Relaxed structures: RbCuO2

Films of RbCuO2 with (100) faces were cut to different thicknesses. Each has the bulk's composition, and bare surfaces. The in-plane lattice was held at the bulk's, and all atoms relaxed.

RbCuO2 (Cmcm), relaxed in HSE06:
{"group": "Cmcm", "cell": {"a": 4.886, "b": 11.938, "c": 5.394}, "sites": [["Cu", "4c", 0, 0.4983, 0.75], ["O", "8f", 0, 0.3986, 0.0035], ["Rb", "4c", 0, 0.1928, 0.75]]}

The (100) surface of RbCuO2 (Cmcm), 4.9 Å film, relaxed in HSE06:
16
Lattice="11.9443 0 0 0 5.394 0 0 0 15.428" pbc="T T F"
Rb 3.22 1.349 6.24
Rb 8.725 4.046 6.24
Cu 0.004 1.349 7.334
Cu 11.94 4.046 7.334
O 10.743 0.005 7.352
O 1.202 2.702 7.352
O 10.743 2.692 7.352
O 1.202 5.389 7.352
O 4.77 0.005 8.076
Cu 5.976 1.349 8.094
O 4.77 2.692 8.076
O 7.174 2.702 8.076
Cu 5.968 4.046 8.094
O 7.174 5.389 8.076
Rb 9.192 1.349 9.188
Rb 2.752 4.046 9.188

The (100) surface of RbCuO2 (Cmcm), 4.9 Å film, relaxed in PBEsol:
16
Lattice="11.6991 0 0 0 5.418 0 0 0 15.428" pbc="T T F"
Rb 3.183 1.354 6.226
Rb 8.516 4.063 6.226
O 10.493 0.008 7.333
Cu 0.007 1.354 7.315
O 1.206 2.717 7.333
O 10.493 2.701 7.333
Cu 11.692 4.063 7.315
O 1.206 5.41 7.333
O 4.644 0.008 8.095
Cu 5.856 1.354 8.113
O 4.644 2.701 8.095
O 7.055 2.717 8.095
Cu 5.843 4.063 8.113
O 7.055 5.41 8.095
Rb 9.032 1.354 9.202
Rb 2.667 4.063 9.202

The (100) surface of RbCuO2 (Cmcm), 4.9 Å film, relaxed in r2SCAN:
16
Lattice="11.8657 0 0 0 5.4066 0 0 0 15.428" pbc="T T F"
Rb 3.213 1.352 6.214
Rb 8.652 4.055 6.214
Cu 0.005 1.352 7.334
Cu 11.86 4.055 7.334
O 10.657 0.006 7.35
O 1.208 2.71 7.35
O 10.657 2.697 7.35
O 1.208 5.4 7.35
O 4.725 0.006 8.078
Cu 5.938 1.352 8.094
O 4.725 2.697 8.078
O 7.141 2.71 8.078
Cu 5.927 4.055 8.094
O 7.141 5.4 8.078
Rb 9.146 1.352 9.214
Rb 2.719 4.055 9.214

The (100) surface of RbCuO2 (Cmcm), 7.3 Å film, relaxed in HSE06:
24
Lattice="11.9443 0 0 0 5.394 0 0 0 17.856" pbc="T T F"
Cu 0.006 1.349 6.548
Rb 3.455 1.349 6.543
Rb 8.49 4.046 6.543
Cu 11.939 4.046 6.548
O 10.736 0.007 6.59
O 1.208 2.704 6.59
O 10.736 2.69 6.59
O 1.208 5.387 6.59
O 4.761 0.021 8.928
Cu 5.993 1.349 8.928
Rb 9.711 1.349 8.928
O 4.761 2.676 8.928
O 7.183 2.718 8.928
Rb 2.233 4.046 8.928
Cu 5.952 4.046 8.928
O 7.183 5.373 8.928
O 10.736 0.007 11.265
Cu 0.006 1.349 11.308
Rb 3.455 1.349 11.313
O 1.208 2.704 11.265
O 10.736 2.69 11.265
Rb 8.49 4.046 11.313
Cu 11.939 4.046 11.308
O 1.208 5.387 11.265

The (100) surface of RbCuO2 (Cmcm), 7.3 Å film, relaxed in PBEsol:
24
Lattice="11.6991 0 0 0 5.418 0 0 0 17.856" pbc="T T F"
O 10.487 0.012 6.592
Cu 0.011 1.355 6.551
Rb 3.419 1.355 6.566
O 1.212 2.721 6.592
O 10.487 2.697 6.592
Rb 8.28 4.063 6.566
Cu 11.688 4.063 6.551
O 1.212 5.406 6.592
O 4.634 0.026 8.928
Cu 5.876 1.355 8.928
Rb 9.546 1.355 8.928
O 4.634 2.683 8.928
O 7.065 2.735 8.928
Rb 2.153 4.063 8.928
Cu 5.823 4.063 8.928
O 7.065 5.392 8.928
O 10.487 0.012 11.264
Cu 0.011 1.355 11.305
Rb 3.419 1.355 11.29
O 1.212 2.721 11.264
O 10.487 2.697 11.264
Rb 8.28 4.063 11.29
Cu 11.688 4.063 11.305
O 1.212 5.406 11.264

The (100) surface of RbCuO2 (Cmcm), 7.3 Å film, relaxed in r2SCAN:
24
Lattice="11.8657 0 0 0 5.4066 0 0 0 17.856" pbc="T T F"
O 10.651 0.011 6.594
Cu 0.01 1.352 6.555
Rb 3.46 1.352 6.559
O 1.214 2.714 6.594
O 10.651 2.692 6.594
Rb 8.406 4.055 6.559
Cu 11.856 4.055 6.555
O 1.214 5.396 6.594
O 4.716 0.023 8.928
Cu 5.956 1.352 8.928
Rb 9.667 1.352 8.928
O 4.716 2.681 8.928
O 7.15 2.726 8.928
Rb 2.198 4.055 8.928
Cu 5.909 4.055 8.928
O 7.15 5.384 8.928
O 10.651 0.011 11.262
Cu 0.01 1.352 11.301
Rb 3.46 1.352 11.297
O 1.214 2.714 11.262
O 10.651 2.692 11.262
Rb 8.406 4.055 11.297
Cu 11.856 4.055 11.301
O 1.214 5.396 11.262

The (100) surface of RbCuO2 (Cmcm), 9.7 Å film, relaxed in HSE06:
32
Lattice="11.9443 0 0 0 5.394 0 0 0 20.284" pbc="T T F"
Rb 3.437 1.349 6.447
Rb 8.508 4.046 6.447
O 10.738 0.008 6.8
Cu 0.007 1.349 6.761
O 1.206 2.705 6.8
O 10.738 2.689 6.8
Cu 11.937 4.046 6.761
O 1.206 5.386 6.8
O 4.762 0.019 8.673
Cu 5.992 1.349 8.679
O 4.762 2.678 8.673
O 7.182 2.716 8.673
Cu 5.953 4.046 8.679
O 7.182 5.375 8.673
Rb 9.646 1.349 9.068
Rb 2.298 4.046 9.068
Rb 3.674 1.349 11.216
Rb 8.271 4.046 11.216
O 10.734 0.019 11.611
Cu 0.02 1.349 11.605
O 1.21 2.716 11.611
O 10.734 2.678 11.611
Cu 11.925 4.046 11.605
O 1.21 5.375 11.611
O 4.766 0.008 13.484
Cu 5.979 1.349 13.523
O 4.766 2.689 13.484
O 7.178 2.705 13.484
Cu 5.965 4.046 13.523
O 7.178 5.386 13.484
Rb 9.409 1.349 13.837
Rb 2.536 4.046 13.837

The (100) surface of RbCuO2 (Cmcm), 9.7 Å film, relaxed in PBEsol:
32
Lattice="11.6991 0 0 0 5.418 0 0 0 20.284" pbc="T T F"
Rb 3.399 1.355 6.465
Rb 8.3 4.063 6.465
O 10.489 0.013 6.805
Cu 0.012 1.355 6.768
O 1.21 2.722 6.805
O 10.489 2.696 6.805
Cu 11.687 4.063 6.768
O 1.21 5.405 6.805
O 4.635 0.023 8.691
Cu 5.875 1.355 8.696
O 4.635 2.686 8.691
O 7.064 2.732 8.691
Cu 5.824 4.063 8.696
O 7.064 5.395 8.691
Rb 9.479 1.355 9.08
Rb 2.22 4.063 9.08
Rb 3.629 1.355 11.204
Rb 8.07 4.063 11.204
O 10.484 0.023 11.593
Cu 0.025 1.355 11.588
O 1.215 2.732 11.593
O 10.484 2.686 11.593
Cu 11.674 4.063 11.588
O 1.215 5.395 11.593
O 4.639 0.013 13.479
Cu 5.861 1.355 13.516
O 4.639 2.696 13.479
O 7.06 2.722 13.479
Cu 5.838 4.063 13.516
O 7.06 5.405 13.479
Rb 9.248 1.355 13.819
Rb 2.451 4.063 13.819

The (100) surface of RbCuO2 (Cmcm), 9.7 Å film, relaxed in r2SCAN:
32
Lattice="11.8657 0 0 0 5.4066 0 0 0 20.284" pbc="T T F"
Rb 3.439 1.352 6.457
Rb 8.427 4.055 6.457
O 10.653 0.011 6.827
Cu 0.01 1.352 6.793
O 1.212 2.714 6.827
O 10.653 2.692 6.827
Cu 11.856 4.055 6.793
O 1.212 5.395 6.827
O 4.716 0.02 8.685
Cu 5.956 1.352 8.692
O 4.716 2.683 8.685
O 7.149 2.724 8.685
Cu 5.91 4.055 8.692
O 7.149 5.386 8.685
Rb 9.596 1.352 9.098
Rb 2.269 4.055 9.098
Rb 3.664 1.352 11.186
Rb 8.202 4.055 11.186
O 10.649 0.02 11.599
Cu 0.023 1.352 11.592
O 1.216 2.724 11.599
O 10.649 2.683 11.599
Cu 11.843 4.055 11.592
O 1.216 5.386 11.599
O 4.721 0.011 13.457
Cu 5.943 1.352 13.491
O 4.721 2.692 13.457
O 7.145 2.714 13.457
Cu 5.923 4.055 13.491
O 7.145 5.395 13.457
Rb 9.371 1.352 13.827
Rb 2.494 4.055 13.827

The (100) surface of RbCuO2 (Cmcm), 12.1 Å film, relaxed in HSE06:
40
Lattice="11.9443 0 0 0 5.394 0 0 0 22.712" pbc="T T F"
Rb 3.452 1.349 6.486
Rb 8.493 4.046 6.486
Cu 0.006 1.349 6.614
Cu 11.938 4.046 6.614
O 10.737 0.008 6.654
O 1.207 2.705 6.654
O 10.737 2.689 6.654
O 1.207 5.386 6.654
O 4.762 0.021 8.801
Cu 5.992 1.349 8.802
O 4.762 2.676 8.801
O 7.182 2.718 8.801
Cu 5.952 4.046 8.802
O 7.182 5.373 8.801
Rb 9.662 1.349 8.952
Rb 2.283 4.046 8.952
O 10.733 0.016 11.356
Cu 0.019 1.349 11.356
Rb 3.674 1.349 11.356
O 1.211 2.713 11.356
O 10.733 2.681 11.356
Rb 8.27 4.046 11.356
Cu 11.925 4.046 11.356
O 1.211 5.378 11.356
Rb 9.662 1.349 13.76
Rb 2.283 4.046 13.76
O 4.762 0.021 13.911
Cu 5.992 1.349 13.91
O 4.762 2.676 13.911
O 7.182 2.718 13.911
Cu 5.952 4.046 13.91
O 7.182 5.373 13.911
O 10.737 0.008 16.058
Cu 0.006 1.349 16.098
O 1.207 2.705 16.058
O 10.737 2.689 16.058
Cu 11.938 4.046 16.098
O 1.207 5.386 16.058
Rb 3.452 1.349 16.226
Rb 8.493 4.046 16.226

The (100) surface of RbCuO2 (Cmcm), 12.1 Å film, relaxed in PBEsol:
40
Lattice="11.6991 0 0 0 5.418 0 0 0 22.712" pbc="T T F"
Rb 3.416 1.355 6.521
Rb 8.283 4.063 6.521
Cu 0.011 1.355 6.625
Cu 11.688 4.063 6.625
O 10.488 0.013 6.664
O 1.211 2.722 6.664
O 10.488 2.696 6.664
O 1.211 5.405 6.664
O 4.635 0.025 8.826
Cu 5.876 1.355 8.826
O 4.635 2.684 8.826
O 7.064 2.734 8.826
Cu 5.823 4.063 8.826
O 7.064 5.393 8.826
Rb 9.493 1.355 8.962
Rb 2.206 4.063 8.962
O 10.483 0.019 11.356
Cu 0.024 1.355 11.356
Rb 3.628 1.355 11.356
O 1.216 2.728 11.356
O 10.483 2.69 11.356
Rb 8.071 4.063 11.356
Cu 11.675 4.063 11.356
O 1.216 5.399 11.356
Rb 9.493 1.355 13.75
Rb 2.206 4.063 13.75
O 4.635 0.025 13.886
Cu 5.876 1.355 13.886
O 4.635 2.684 13.886
O 7.064 2.734 13.886
Cu 5.823 4.063 13.886
O 7.064 5.393 13.886
O 10.488 0.013 16.048
O 1.211 2.722 16.048
O 10.488 2.696 16.048
O 1.211 5.405 16.048
Cu 0.011 1.355 16.086
Cu 11.688 4.063 16.086
Rb 3.416 1.355 16.191
Rb 8.283 4.063 16.191

The (100) surface of RbCuO2 (Cmcm), 12.1 Å film, relaxed in r2SCAN:
40
Lattice="11.8657 0 0 0 5.4066 0 0 0 22.712" pbc="T T F"
Rb 3.459 1.352 6.519
Rb 8.406 4.055 6.519
Cu 0.01 1.352 6.638
Cu 11.856 4.055 6.638
O 10.652 0.011 6.674
O 1.214 2.714 6.674
O 10.652 2.692 6.674
O 1.214 5.396 6.674
O 4.717 0.023 8.832
Cu 5.957 1.352 8.834
O 4.717 2.68 8.832
O 7.149 2.726 8.832
Cu 5.909 4.055 8.834
O 7.149 5.384 8.832
Rb 9.614 1.352 8.971
Rb 2.252 4.055 8.971
O 10.648 0.017 11.356
Cu 0.022 1.352 11.356
Rb 3.669 1.352 11.356
O 1.217 2.72 11.356
O 10.648 2.686 11.356
Rb 8.197 4.055 11.356
Cu 11.843 4.055 11.356
O 1.217 5.39 11.356
Rb 9.614 1.352 13.741
Rb 2.252 4.055 13.741
O 4.717 0.023 13.88
Cu 5.957 1.352 13.878
O 4.717 2.68 13.88
O 7.149 2.726 13.88
Cu 5.909 4.055 13.878
O 7.149 5.384 13.88
O 10.652 0.011 16.037
O 1.214 2.714 16.037
O 10.652 2.692 16.037
O 1.214 5.396 16.037
Cu 0.01 1.352 16.074
Cu 11.856 4.055 16.074
Rb 3.459 1.352 16.193
Rb 8.406 4.055 16.193
